Relaxed structures from a DFT study of Fe on Al's site in Al2O3 (R-3c)

They can include metastable forms and reference structures, such as a clean host or a free molecule. Learned potentials proposed many of the starting structures, and made any amorphous part.

A periodic cell (Al31FeO48, charge -1), relaxed in r2SCAN:
80
Lattice="-4.7595 -8.2436 0 -9.5189 0 0 -4.7595 -2.7479 -8.6638" pbc="T T T"
Al -9.513 -8.251 -8.416
Al -14.276 -8.245 -8.424
Al -11.904 -4.123 -8.416
Al -7.133 -4.116 -8.416
O -13.376 -9.61 -7.587
O -8.535 -9.543 -7.613
O -11.165 -8.35 -7.585
O -15.908 -8.341 -7.587
O -13.544 -6.782 -7.587
O -8.782 -6.75 -7.584
O -10.971 -5.506 -7.584
O -6.221 -5.498 -7.586
O -13.512 -4.324 -7.612
O -8.796 -4.233 -7.583
O -11.164 -2.641 -7.586
O -6.503 -2.623 -7.613
Al -11.905 -6.878 -6.741
Al -7.127 -6.875 -6.741
Al -9.518 -2.738 -6.74
Fe -4.757 -2.75 -6.677
Al -16.694 -9.635 -6.276
Al -11.863 -9.643 -6.276
Al -14.271 -5.456 -6.275
Al -9.517 -5.497 -6.264
O -15.012 -9.73 -5.419
O -10.276 -9.69 -5.359
O -12.623 -8.14 -5.419
O -7.865 -8.129 -5.413
O -15.193 -6.865 -5.419
O -10.438 -6.865 -5.413
O -12.621 -5.614 -5.412
O -7.872 -5.611 -5.413
O -5.506 -4.059 -5.359
O -10.241 -4.018 -5.413
O -8.063 -2.751 -5.413
O -12.767 -2.743 -5.359
Al -14.276 -8.245 -4.586
Al -9.514 -8.236 -4.568
Al -11.89 -4.13 -4.568
Al -7.146 -4.126 -4.567
Al -11.899 -6.876 -4.097
Al -7.132 -6.871 -4.098
Al -9.519 -2.745 -4.098
Al -4.757 -2.75 -4.132
O -6.215 -8.245 -3.252
O -13.547 -6.982 -3.252
O -8.788 -6.978 -3.255
O -11.164 -5.386 -3.255
O -8.598 -4.125 -3.254
O -8.789 -1.263 -3.252
O -10.979 -8.235 -3.236
O -6.415 -5.395 -3.236
O -3.832 -4.122 -3.244
O -11.155 -2.862 -3.235
O -6.408 -2.863 -3.244
O -4.031 -1.261 -3.245
Al -9.516 -5.497 -2.407
Al -4.753 -5.494 -2.406
Al -7.137 -1.38 -2.406
Al -2.382 -1.373 -2.406
Al -14.276 -8.245 -1.918
Al -9.524 -8.248 -1.928
Al -11.896 -4.116 -1.927
Al -7.131 -4.127 -1.928
O -12.623 -8.36 -1.088
O -7.878 -8.355 -1.104
O -10.25 -6.758 -1.091
O -5.486 -6.757 -1.089
O -12.811 -5.488 -1.104
O -8.059 -5.501 -1.091
O -10.241 -4.234 -1.09
O -5.483 -4.234 -1.083
O -7.862 -2.649 -1.104
O -3.109 -2.637 -1.084
O -10.442 -1.376 -1.089
O -5.68 -1.378 -1.084
Al -11.903 -6.863 -0.238
Al -7.141 -6.881 -0.239
Al -9.507 -2.748 -0.238
Al -4.757 -2.749 -0.239

A periodic cell (Al31FeO48, charge -1, atomic moments summing to 2 μB), relaxed in r2SCAN:
80
Lattice="-4.7595 -8.2436 0 -9.5189 0 0 -4.7595 -2.7479 -8.6638" pbc="T T T"
Al -14.268 -8.246 -8.423
Al -9.509 -8.233 -8.425
Al -11.901 -4.129 -8.421
Al -7.139 -4.126 -8.423
O -13.375 -9.613 -7.583
O -8.5 -9.48 -7.622
O -11.162 -8.351 -7.583
O -15.884 -8.331 -7.581
O -13.543 -6.796 -7.58
O -8.782 -6.739 -7.587
O -10.967 -5.505 -7.586
O -6.223 -5.499 -7.58
O -13.504 -4.359 -7.619
O -8.798 -4.23 -7.585
O -11.17 -2.639 -7.583
O -6.511 -2.624 -7.621
Fe -4.746 -2.733 -6.762
Al -11.902 -6.875 -6.741
Al -7.13 -6.877 -6.739
Al -9.52 -2.741 -6.741
Al -16.679 -9.622 -6.272
Al -11.876 -9.639 -6.269
Al -14.275 -5.475 -6.262
Al -9.515 -5.499 -6.263
O -15.009 -9.732 -5.415
O -12.628 -8.138 -5.418
O -7.867 -8.131 -5.407
O -15.199 -6.873 -5.413
O -10.438 -6.869 -5.415
O -12.622 -5.616 -5.411
O -7.873 -5.614 -5.409
O -10.242 -4.017 -5.416
O -8.067 -2.754 -5.413
O -12.772 -2.744 -5.377
O -10.307 -9.687 -5.338
O -5.508 -4.101 -5.314
Al -14.277 -8.245 -4.582
Al -9.522 -8.242 -4.565
Al -11.89 -4.13 -4.573
Al -7.146 -4.131 -4.56
Al -11.9 -6.872 -4.098
Al -7.136 -6.874 -4.094
Al -4.767 -2.755 -4.145
Al -9.516 -2.747 -4.097
O -6.214 -8.246 -3.25
O -13.549 -6.982 -3.253
O -8.791 -6.982 -3.252
O -11.159 -5.384 -3.259
O -8.599 -4.13 -3.253
O -8.789 -1.261 -3.251
O -10.984 -8.226 -3.226
O -6.425 -5.406 -3.215
O -3.828 -4.112 -3.249
O -11.156 -2.857 -3.238
O -6.412 -2.868 -3.239
O -4.034 -1.264 -3.247
Al -9.518 -5.501 -2.404
Al -4.749 -5.49 -2.414
Al -7.136 -1.383 -2.408
Al -2.383 -1.37 -2.409
Al -14.275 -8.244 -1.917
Al -9.527 -8.248 -1.929
Al -11.893 -4.112 -1.938
Al -7.13 -4.13 -1.927
O -12.626 -8.358 -1.078
O -7.879 -8.355 -1.108
O -10.251 -6.758 -1.089
O -5.479 -6.757 -1.082
O -12.808 -5.478 -1.12
O -8.058 -5.502 -1.085
O -10.239 -4.232 -1.089
O -5.48 -4.234 -1.081
O -7.861 -2.652 -1.11
O -3.106 -2.635 -1.085
O -10.439 -1.376 -1.083
O -5.682 -1.378 -1.08
Al -7.139 -6.882 -0.241
Al -11.9 -6.845 -0.241
Al -9.502 -2.755 -0.233
Al -4.756 -2.745 -0.24

A periodic cell (Al31FeO48, charge -1, atomic moments summing to 3.9 μB), relaxed in r2SCAN:
80
Lattice="-4.7595 -8.2436 0 -9.5189 0 0 -4.7595 -2.7479 -8.6638" pbc="T T T"
Al -14.273 -8.243 -8.42
Al -9.514 -8.229 -8.428
Al -11.88 -4.132 -8.432
Al -7.155 -4.123 -8.425
O -13.393 -9.602 -7.579
O -8.493 -9.466 -7.621
O -11.163 -8.353 -7.583
O -15.888 -8.328 -7.58
O -13.544 -6.791 -7.579
O -8.781 -6.738 -7.586
O -10.969 -5.511 -7.585
O -6.218 -5.491 -7.579
O -13.485 -4.373 -7.621
O -8.809 -4.232 -7.585
O -11.172 -2.639 -7.582
O -6.574 -2.616 -7.63
Fe -4.729 -2.766 -6.851
Al -11.903 -6.88 -6.739
Al -7.128 -6.873 -6.739
Al -9.521 -2.739 -6.738
Al -16.677 -9.622 -6.259
Al -11.883 -9.637 -6.266
Al -9.518 -5.497 -6.261
Al -14.277 -5.483 -6.248
O -15.004 -9.729 -5.411
O -10.289 -9.698 -5.354
O -12.626 -8.138 -5.412
O -7.865 -8.122 -5.407
O -15.198 -6.875 -5.408
O -10.437 -6.869 -5.414
O -12.618 -5.614 -5.409
O -7.873 -5.612 -5.411
O -10.243 -4.016 -5.412
O -8.068 -2.753 -5.408
O -5.505 -4.095 -5.325
O -12.738 -2.718 -5.326
Al -14.276 -8.247 -4.577
Al -9.52 -8.247 -4.57
Al -11.889 -4.122 -4.563
Al -7.143 -4.13 -4.565
Al -4.754 -2.759 -4.158
Al -11.897 -6.872 -4.094
Al -7.137 -6.874 -4.091
Al -9.516 -2.747 -4.093
O -8.794 -6.978 -3.255
O -11.16 -5.385 -3.256
O -8.598 -4.129 -3.253
O -10.987 -8.232 -3.228
O -6.215 -8.247 -3.247
O -13.547 -6.983 -3.249
O -6.421 -5.406 -3.218
O -3.827 -4.119 -3.242
O -11.142 -2.859 -3.219
O -6.405 -2.869 -3.245
O -8.787 -1.262 -3.246
O -4.04 -1.263 -3.246
Al -9.517 -5.499 -2.406
Al -4.749 -5.493 -2.41
Al -7.136 -1.387 -2.412
Al -2.388 -1.372 -2.411
Al -14.277 -8.244 -1.917
Al -9.529 -8.247 -1.936
Al -11.893 -4.11 -1.934
Al -7.129 -4.131 -1.933
O -12.627 -8.357 -1.072
O -7.886 -8.357 -1.118
O -10.249 -6.758 -1.09
O -5.484 -6.76 -1.076
O -12.806 -5.479 -1.118
O -8.062 -5.499 -1.087
O -10.242 -4.236 -1.089
O -5.483 -4.233 -1.081
O -7.861 -2.654 -1.112
O -3.109 -2.634 -1.08
O -10.439 -1.372 -1.074
O -5.681 -1.379 -1.083
Al -7.156 -6.882 -0.243
Al -11.895 -6.842 -0.24
Al -9.504 -2.763 -0.242
Al -4.757 -2.749 -0.239

A periodic cell (Al31FeO48, charge +1, atomic moments summing to 1.9 μB), relaxed in r2SCAN:
80
Lattice="-4.7595 -8.2436 0 -9.5189 0 0 -4.7595 -2.7479 -8.6638" pbc="T T T"
Al -14.276 -8.243 -8.429
Al -9.534 -8.237 -8.435
Al -11.877 -4.114 -8.433
Al -7.138 -4.143 -8.429
O -13.347 -9.624 -7.59
O -8.619 -9.633 -7.557
O -15.938 -8.361 -7.591
O -11.171 -8.362 -7.58
O -8.791 -6.767 -7.584
O -13.545 -6.742 -7.592
O -10.976 -5.493 -7.585
O -6.204 -5.498 -7.581
O -13.548 -4.201 -7.566
O -8.786 -4.238 -7.584
O -6.397 -2.66 -7.563
O -11.172 -2.629 -7.582
Al -11.892 -6.867 -6.743
Al -7.142 -6.868 -6.744
Al -9.515 -2.756 -6.744
Fe -4.751 -2.745 -6.669
Al -16.634 -9.607 -6.261
Al -11.918 -9.606 -6.269
Al -14.277 -5.517 -6.262
Al -9.517 -5.498 -6.26
O -15 -9.73 -5.42
O -10.257 -9.745 -5.411
O -12.628 -8.131 -5.42
O -7.867 -8.138 -5.425
O -15.199 -6.874 -5.419
O -10.438 -6.875 -5.419
O -12.63 -5.607 -5.423
O -7.865 -5.607 -5.42
O -10.247 -4.011 -5.419
O -5.473 -4.009 -5.407
O -12.818 -2.734 -5.406
O -8.054 -2.746 -5.425
Al -14.275 -8.245 -4.57
Al -9.498 -8.223 -4.565
Al -11.886 -4.15 -4.567
Al -7.167 -4.119 -4.568
Al -11.898 -6.88 -4.094
Al -7.129 -6.868 -4.093
Al -9.524 -2.743 -4.093
Al -4.754 -2.751 -4.029
O -10.967 -8.257 -3.265
O -6.215 -8.244 -3.251
O -8.779 -6.982 -3.25
O -11.171 -5.394 -3.25
O -6.403 -5.373 -3.266
O -8.599 -4.115 -3.25
O -11.179 -2.863 -3.263
O -13.546 -6.985 -3.249
O -3.835 -4.132 -3.247
O -6.413 -2.858 -3.249
O -8.789 -1.264 -3.249
O -4.02 -1.261 -3.248
Al -9.516 -5.497 -2.417
Al -4.761 -5.505 -2.411
Al -7.142 -1.369 -2.411
Al -2.369 -1.375 -2.41
Al -14.278 -8.245 -1.923
Al -9.507 -8.247 -1.921
Al -11.902 -4.131 -1.921
Al -7.139 -4.115 -1.922
O -12.625 -8.351 -1.078
O -7.856 -8.358 -1.074
O -10.234 -6.762 -1.091
O -5.491 -6.761 -1.082
O -12.824 -5.508 -1.073
O -8.06 -5.488 -1.089
O -10.252 -4.241 -1.091
O -5.489 -4.234 -1.089
O -7.871 -2.626 -1.074
O -3.106 -2.642 -1.086
O -10.437 -1.378 -1.082
O -5.677 -1.374 -1.089
Al -11.874 -6.873 -0.267
Al -7.142 -6.856 -0.261
Al -9.531 -2.761 -0.268
Al -4.758 -2.75 -0.244

A periodic cell (Al31FeO48, charge +1, atomic moments summing to 3.9 μB), relaxed in r2SCAN:
80
Lattice="-4.7595 -8.2436 0 -9.5189 0 0 -4.7595 -2.7479 -8.6638" pbc="T T T"
Al -11.857 -4.11 -8.45
Al -14.282 -8.242 -8.429
Al -9.547 -8.222 -8.448
Al -7.157 -4.141 -8.441
O -13.376 -9.609 -7.586
O -8.609 -9.617 -7.565
O -15.942 -8.364 -7.586
O -11.177 -8.359 -7.583
O -8.795 -6.764 -7.585
O -13.548 -6.733 -7.59
O -10.98 -5.491 -7.587
O -6.203 -5.492 -7.58
O -13.528 -4.204 -7.563
O -8.796 -4.239 -7.587
O -11.176 -2.629 -7.574
O -6.488 -2.637 -7.598
Al -11.89 -6.864 -6.742
Al -7.147 -6.873 -6.744
Al -9.515 -2.756 -6.738
Fe -4.768 -2.747 -6.741
Al -11.938 -9.605 -6.278
Al -9.516 -5.495 -6.259
Al -16.62 -9.621 -6.225
Al -14.279 -5.538 -6.25
O -14.985 -9.732 -5.407
O -10.255 -9.745 -5.426
O -12.628 -8.127 -5.42
O -7.868 -8.14 -5.424
O -15.201 -6.883 -5.416
O -10.438 -6.873 -5.422
O -12.627 -5.602 -5.42
O -7.859 -5.608 -5.421
O -10.238 -4.014 -5.412
O -5.463 -4.024 -5.406
O -8.051 -2.748 -5.42
O -12.766 -2.722 -5.332
Al -14.271 -8.247 -4.562
Al -9.498 -8.22 -4.568
Al -11.874 -4.138 -4.556
Al -7.161 -4.119 -4.563
Al -11.897 -6.875 -4.095
Al -7.129 -6.87 -4.093
Al -9.518 -2.745 -4.085
Al -4.724 -2.755 -4.049
O -10.968 -8.256 -3.271
O -8.78 -6.978 -3.256
O -6.401 -5.378 -3.264
O -6.399 -2.86 -3.258
O -6.212 -8.245 -3.249
O -13.544 -6.984 -3.248
O -11.168 -5.394 -3.249
O -8.593 -4.117 -3.245
O -3.83 -4.138 -3.236
O -11.154 -2.868 -3.228
O -8.783 -1.262 -3.245
O -4.028 -1.254 -3.25
Al -9.514 -5.5 -2.415
Al -4.759 -5.507 -2.411
Al -7.135 -1.375 -2.421
Al -2.372 -1.375 -2.414
Al -14.274 -8.244 -1.921
Al -9.51 -8.248 -1.933
Al -11.902 -4.13 -1.92
Al -7.14 -4.117 -1.925
O -12.62 -8.35 -1.077
O -7.868 -8.362 -1.095
O -10.237 -6.766 -1.095
O -5.494 -6.762 -1.078
O -12.825 -5.509 -1.069
O -8.062 -5.489 -1.09
O -10.255 -4.252 -1.082
O -5.492 -4.232 -1.089
O -7.874 -2.627 -1.075
O -3.108 -2.643 -1.083
O -10.435 -1.373 -1.071
O -5.678 -1.375 -1.094
Al -11.867 -6.871 -0.263
Al -7.16 -6.868 -0.265
Al -9.539 -2.772 -0.277
Al -4.758 -2.749 -0.244

A periodic cell (Al31FeO48, charge +3), relaxed in r2SCAN:
80
Lattice="-4.7595 -8.2436 0 -9.5189 0 0 -4.7595 -2.7479 -8.6638" pbc="T T T"
Al -7.152 -4.185 -8.452
Al -14.277 -8.244 -8.425
Al -9.556 -8.206 -8.448
Al -11.841 -4.11 -8.448
O -13.324 -9.631 -7.585
O -15.948 -8.373 -7.586
O -11.179 -8.373 -7.575
O -8.796 -6.767 -7.583
O -13.55 -6.73 -7.587
O -10.974 -5.486 -7.581
O -6.193 -5.5 -7.576
O -8.777 -4.24 -7.584
O -6.311 -2.701 -7.553
O -11.175 -2.62 -7.576
O -8.684 -9.663 -7.547
O -13.536 -4.138 -7.541
Al -11.891 -6.85 -6.736
Al -7.156 -6.877 -6.737
Al -9.498 -2.765 -6.739
Fe -4.756 -2.754 -6.685
Al -16.59 -9.609 -6.243
Al -11.931 -9.561 -6.237
Al -14.299 -5.554 -6.239
Al -9.517 -5.5 -6.25
O -8.02 -2.75 -5.452
O -10.26 -9.753 -5.405
O -14.972 -9.736 -5.406
O -7.88 -8.164 -5.442
O -12.635 -8.106 -5.406
O -15.215 -6.895 -5.409
O -10.445 -6.872 -5.413
O -12.64 -5.581 -5.439
O -7.863 -5.616 -5.413
O -10.24 -4.002 -5.415
O -5.464 -4.014 -5.413
O -12.826 -2.729 -5.427
Al -14.274 -8.243 -4.55
Al -9.5 -8.216 -4.559
Al -11.88 -4.149 -4.556
Al -7.169 -4.127 -4.555
Al -11.896 -6.882 -4.078
Al -7.126 -6.865 -4.076
Al -9.531 -2.747 -4.074
Al -4.765 -2.748 -4.007
O -10.972 -8.257 -3.252
O -6.402 -5.378 -3.254
O -8.597 -4.111 -3.251
O -11.179 -2.862 -3.253
O -6.215 -8.252 -3.236
O -13.551 -6.98 -3.236
O -8.776 -6.989 -3.249
O -11.177 -5.395 -3.248
O -3.835 -4.127 -3.25
O -6.416 -2.863 -3.243
O -8.784 -1.266 -3.24
O -4.023 -1.262 -3.248
Al -9.516 -5.497 -2.425
Al -4.757 -5.494 -2.418
Al -7.136 -1.379 -2.416
Al -2.378 -1.381 -2.418
Al -14.277 -8.244 -1.92
Al -9.501 -8.247 -1.918
Al -11.905 -4.136 -1.919
Al -7.144 -4.107 -1.919
O -7.84 -8.362 -1.056
O -12.632 -8.334 -1.05
O -10.218 -6.766 -1.088
O -12.835 -5.517 -1.061
O -8.071 -5.469 -1.09
O -10.263 -4.259 -1.088
O -5.493 -4.236 -1.088
O -7.875 -2.613 -1.056
O -3.105 -2.646 -1.089
O -5.673 -1.371 -1.087
O -5.505 -6.78 -1.046
O -10.413 -1.382 -1.049
Al -11.84 -6.859 -0.286
Al -7.177 -6.822 -0.287
Al -9.535 -2.806 -0.284
Al -4.758 -2.752 -0.243

A periodic cell (Al31FeO48, charge +3, atomic moments summing to 2 μB), relaxed in r2SCAN:
80
Lattice="-4.7595 -8.2436 0 -9.5189 0 0 -4.7595 -2.7479 -8.6638" pbc="T T T"
Al -14.273 -8.246 -8.427
Al -9.551 -8.221 -8.448
Al -7.137 -4.17 -8.445
Al -11.858 -4.108 -8.446
O -13.327 -9.631 -7.596
O -15.948 -8.368 -7.598
O -11.174 -8.369 -7.578
O -8.793 -6.766 -7.583
O -13.547 -6.734 -7.597
O -10.975 -5.485 -7.586
O -6.195 -5.497 -7.58
O -8.776 -4.234 -7.592
O -11.175 -2.622 -7.576
O -8.651 -9.648 -7.536
O -13.543 -4.172 -7.534
O -6.351 -2.669 -7.539
Al -11.892 -6.859 -6.749
Al -7.145 -6.868 -6.746
Al -9.507 -2.758 -6.747
Fe -4.757 -2.751 -6.68
Al -16.611 -9.6 -6.257
Al -11.936 -9.585 -6.253
Al -14.285 -5.552 -6.255
Al -9.522 -5.501 -6.259
O -10.26 -9.754 -5.406
O -14.991 -9.734 -5.42
O -12.637 -8.123 -5.416
O -7.871 -8.147 -5.426
O -15.209 -6.887 -5.418
O -10.446 -6.875 -5.421
O -12.636 -5.602 -5.429
O -7.866 -5.609 -5.427
O -10.251 -4.011 -5.417
O -5.46 -4.013 -5.408
O -12.834 -2.723 -5.409
O -8.048 -2.748 -5.431
Al -14.278 -8.241 -4.561
Al -9.497 -8.208 -4.567
Al -11.888 -4.156 -4.567
Al -7.177 -4.12 -4.563
Al -11.897 -6.883 -4.096
Al -7.122 -6.867 -4.093
Al -9.515 -2.745 -4.093
Al -4.757 -2.748 -4
O -10.959 -8.257 -3.271
O -8.772 -6.98 -3.255
O -6.4 -5.368 -3.272
O -8.597 -4.11 -3.251
O -11.18 -2.857 -3.278
O -6.207 -8.241 -3.247
O -13.542 -6.981 -3.245
O -11.171 -5.395 -3.245
O -3.83 -4.131 -3.248
O -6.414 -2.855 -3.246
O -8.786 -1.261 -3.242
O -4.012 -1.257 -3.243
Al -9.511 -5.492 -2.422
Al -4.767 -5.504 -2.415
Al -7.14 -1.364 -2.412
Al -2.36 -1.371 -2.413
Al -9.501 -8.253 -1.922
Al -14.274 -8.248 -1.915
Al -11.913 -4.143 -1.919
Al -7.142 -4.106 -1.923
O -7.845 -8.36 -1.067
O -12.624 -8.348 -1.072
O -10.224 -6.767 -1.093
O -5.499 -6.767 -1.074
O -12.835 -5.523 -1.063
O -8.069 -5.476 -1.095
O -10.266 -4.255 -1.1
O -5.493 -4.233 -1.094
O -3.11 -2.651 -1.087
O -7.881 -2.617 -1.063
O -10.435 -1.385 -1.073
O -5.676 -1.372 -1.092
Al -11.854 -6.875 -0.286
Al -7.156 -6.829 -0.284
Al -9.544 -2.79 -0.284
Al -4.766 -2.748 -0.247

A periodic cell (Al31FeO48, charge -3, atomic moments summing to 2.1 μB), relaxed in r2SCAN:
80
Lattice="-4.7595 -8.2436 0 -9.5189 0 0 -4.7595 -2.7479 -8.6638" pbc="T T T"
Al -14.278 -8.244 -8.437
Al -9.523 -8.204 -8.416
Al -11.855 -4.139 -8.416
Al -7.165 -4.144 -8.413
O -13.432 -9.584 -7.598
O -8.431 -9.375 -7.609
O -15.866 -8.31 -7.599
O -11.174 -8.341 -7.581
O -13.541 -6.838 -7.597
O -8.769 -6.723 -7.595
O -10.949 -5.532 -7.594
O -6.218 -5.509 -7.583
O -13.406 -4.509 -7.6
O -8.826 -4.236 -7.592
O -11.155 -2.637 -7.583
O -6.716 -2.61 -7.597
Fe -4.77 -2.762 -7.22
Al -11.922 -6.883 -6.731
Al -7.113 -6.886 -6.731
Al -9.517 -2.72 -6.731
Al -9.516 -5.497 -6.274
Al -16.701 -9.643 -6.238
Al -11.857 -9.642 -6.23
Al -14.272 -5.448 -6.233
O -15.013 -9.733 -5.42
O -12.621 -8.14 -5.419
O -7.885 -8.109 -5.439
O -15.197 -6.863 -5.422
O -10.429 -6.863 -5.422
O -12.591 -5.609 -5.434
O -7.877 -5.606 -5.422
O -10.244 -4.026 -5.424
O -8.075 -2.777 -5.434
O -10.3 -9.667 -5.332
O -5.517 -4.092 -5.333
O -12.737 -2.735 -5.335
Al -9.52 -8.245 -4.574
Al -11.894 -4.118 -4.574
Al -7.137 -4.126 -4.573
Al -14.277 -8.243 -4.407
Al -4.756 -2.75 -4.252
Al -11.904 -6.872 -4.109
Al -7.132 -6.878 -4.11
Al -9.513 -2.743 -4.111
O -6.292 -8.251 -3.341
O -8.797 -6.971 -3.268
O -13.514 -6.911 -3.341
O -11.151 -5.382 -3.269
O -8.599 -4.139 -3.268
O -3.834 -4.121 -3.258
O -6.406 -2.862 -3.257
O -8.746 -1.326 -3.343
O -4.031 -1.262 -3.256
O -10.975 -8.219 -3.23
O -6.431 -5.4 -3.232
O -11.143 -2.875 -3.233
Al -4.74 -5.556 -2.454
Al -7.198 -1.36 -2.456
Al -2.334 -1.333 -2.455
Al -9.516 -5.497 -2.422
Al -9.523 -8.271 -1.956
Al -11.913 -4.102 -1.959
Al -7.108 -4.118 -1.958
O -7.877 -8.351 -1.128
O -12.524 -8.339 -1.095
O -10.23 -6.759 -1.103
O -5.55 -6.679 -1.092
O -12.806 -5.485 -1.132
O -8.067 -5.484 -1.104
O -10.251 -4.249 -1.102
O -5.478 -4.222 -1.086
O -7.86 -2.655 -1.131
O -3.118 -2.64 -1.087
O -10.473 -1.476 -1.105
O -5.671 -1.386 -1.087
Al -14.278 -8.247 -0.78
Al -4.753 -2.747 -0.259
Al -7.217 -6.857 -0.211
Al -11.849 -6.808 -0.218
Al -9.484 -2.821 -0.216

A periodic cell (Al31FeO48, charge -2, atomic moments summing to 2.9 μB), relaxed in r2SCAN:
80
Lattice="-4.7595 -8.2436 0 -9.5189 0 0 -4.7595 -2.7479 -8.6638" pbc="T T T"
Al -14.276 -8.247 -8.42
Al -9.516 -8.24 -8.413
Al -11.892 -4.126 -8.412
Al -7.14 -4.124 -8.412
O -13.412 -9.595 -7.583
O -8.451 -9.417 -7.634
O -15.874 -8.318 -7.582
O -11.167 -8.349 -7.583
O -13.541 -6.826 -7.584
O -8.776 -6.735 -7.584
O -10.96 -5.519 -7.583
O -6.221 -5.501 -7.581
O -13.444 -4.464 -7.635
O -8.811 -4.236 -7.582
O -11.162 -2.64 -7.583
O -6.65 -2.611 -7.633
Fe -4.754 -2.753 -6.967
Al -11.916 -6.882 -6.74
Al -7.118 -6.882 -6.738
Al -9.517 -2.728 -6.738
Al -16.722 -9.65 -6.264
Al -11.835 -9.658 -6.262
Al -9.517 -5.497 -6.262
Al -14.272 -5.422 -6.263
O -15.014 -9.73 -5.41
O -12.623 -8.143 -5.409
O -7.861 -8.121 -5.402
O -15.192 -6.864 -5.409
O -10.436 -6.862 -5.408
O -12.616 -5.622 -5.403
O -7.874 -5.611 -5.407
O -10.241 -4.018 -5.408
O -8.073 -2.751 -5.402
O -10.308 -9.657 -5.297
O -5.519 -4.103 -5.297
O -12.725 -2.732 -5.301
Al -14.277 -8.245 -4.589
Al -9.517 -8.238 -4.561
Al -11.893 -4.126 -4.562
Al -7.144 -4.126 -4.561
Al -4.758 -2.749 -4.214
Al -11.9 -6.876 -4.097
Al -7.13 -6.872 -4.096
Al -9.519 -2.743 -4.097
O -8.793 -6.973 -3.259
O -11.158 -5.384 -3.259
O -8.6 -4.132 -3.259
O -10.992 -8.217 -3.205
O -6.213 -8.247 -3.246
O -13.549 -6.983 -3.246
O -6.424 -5.414 -3.205
O -3.827 -4.116 -3.24
O -11.134 -2.858 -3.206
O -6.405 -2.87 -3.241
O -8.789 -1.259 -3.247
O -4.038 -1.259 -3.239
Al -9.517 -5.497 -2.405
Al -4.744 -5.487 -2.409
Al -7.135 -1.391 -2.408
Al -2.393 -1.37 -2.407
Al -9.533 -8.251 -1.936
Al -14.277 -8.245 -1.909
Al -11.894 -4.105 -1.937
Al -7.122 -4.134 -1.937
O -12.626 -8.359 -1.071
O -7.892 -8.354 -1.13
O -10.249 -6.755 -1.093
O -5.485 -6.76 -1.071
O -12.801 -5.475 -1.133
O -8.061 -5.502 -1.094
O -10.239 -4.235 -1.095
O -5.479 -4.236 -1.077
O -7.856 -2.664 -1.133
O -3.109 -2.633 -1.077
O -10.439 -1.375 -1.072
O -5.682 -1.38 -1.077
Al -7.169 -6.885 -0.235
Al -11.894 -6.836 -0.235
Al -9.487 -2.772 -0.236
Al -4.757 -2.749 -0.233

A periodic cell (Al31FeO48, atomic moments summing to 1 μB), relaxed in r2SCAN:
80
Lattice="-4.7595 -8.2436 0 -9.5189 0 0 -4.7595 -2.7479 -8.6638" pbc="T T T"
Al -14.276 -8.245 -8.428
Al -9.522 -8.241 -8.423
Al -11.89 -4.121 -8.424
Al -7.138 -4.13 -8.423
O -13.361 -9.618 -7.587
O -8.572 -9.578 -7.586
O -11.168 -8.357 -7.583
O -15.921 -8.349 -7.588
O -13.545 -6.766 -7.588
O -8.786 -6.755 -7.584
O -10.972 -5.501 -7.584
O -6.213 -5.497 -7.583
O -13.523 -4.275 -7.586
O -8.791 -4.234 -7.583
O -11.169 -2.635 -7.583
O -6.454 -2.638 -7.586
Al -11.897 -6.874 -6.741
Al -7.134 -6.871 -6.741
Fe -4.757 -2.75 -6.695
Al -9.518 -2.747 -6.741
Al -16.66 -9.616 -6.269
Al -11.896 -9.624 -6.269
Al -14.272 -5.494 -6.269
Al -9.517 -5.497 -6.262
O -15.007 -9.73 -5.418
O -10.26 -9.717 -5.395
O -12.626 -8.137 -5.418
O -7.864 -8.131 -5.416
O -15.196 -6.87 -5.418
O -10.437 -6.869 -5.415
O -12.624 -5.613 -5.415
O -7.867 -5.609 -5.415
O -10.246 -4.014 -5.416
O -5.49 -4.032 -5.395
O -12.8 -2.743 -5.396
O -8.062 -2.749 -5.416
Al -14.276 -8.245 -4.576
Al -9.507 -8.232 -4.569
Al -11.89 -4.138 -4.569
Al -7.154 -4.122 -4.569
Al -11.898 -6.878 -4.094
Al -7.13 -6.869 -4.094
Al -9.522 -2.745 -4.094
Al -4.757 -2.749 -4.076
O -10.973 -8.247 -3.251
O -8.784 -6.98 -3.252
O -11.168 -5.389 -3.252
O -6.408 -5.383 -3.251
O -8.598 -4.121 -3.252
O -11.169 -2.861 -3.251
O -6.215 -8.244 -3.249
O -13.545 -6.983 -3.249
O -3.835 -4.126 -3.248
O -6.409 -2.86 -3.248
O -8.789 -1.263 -3.249
O -4.026 -1.262 -3.249
Al -9.517 -5.497 -2.411
Al -4.757 -5.5 -2.406
Al -7.139 -1.375 -2.406
Al -2.375 -1.374 -2.406
Al -14.276 -8.245 -1.923
Al -9.517 -8.246 -1.925
Al -11.897 -4.122 -1.925
Al -7.136 -4.122 -1.926
O -12.624 -8.357 -1.083
O -7.867 -8.357 -1.088
O -10.245 -6.76 -1.09
O -5.488 -6.76 -1.084
O -12.817 -5.496 -1.089
O -8.059 -5.496 -1.09
O -10.245 -4.237 -1.09
O -5.486 -4.234 -1.085
O -7.866 -2.639 -1.089
O -3.108 -2.64 -1.085
O -10.439 -1.377 -1.084
O -5.677 -1.376 -1.085
Al -11.893 -6.869 -0.248
Al -7.14 -6.869 -0.249
Al -9.516 -2.753 -0.248
Al -4.757 -2.749 -0.241
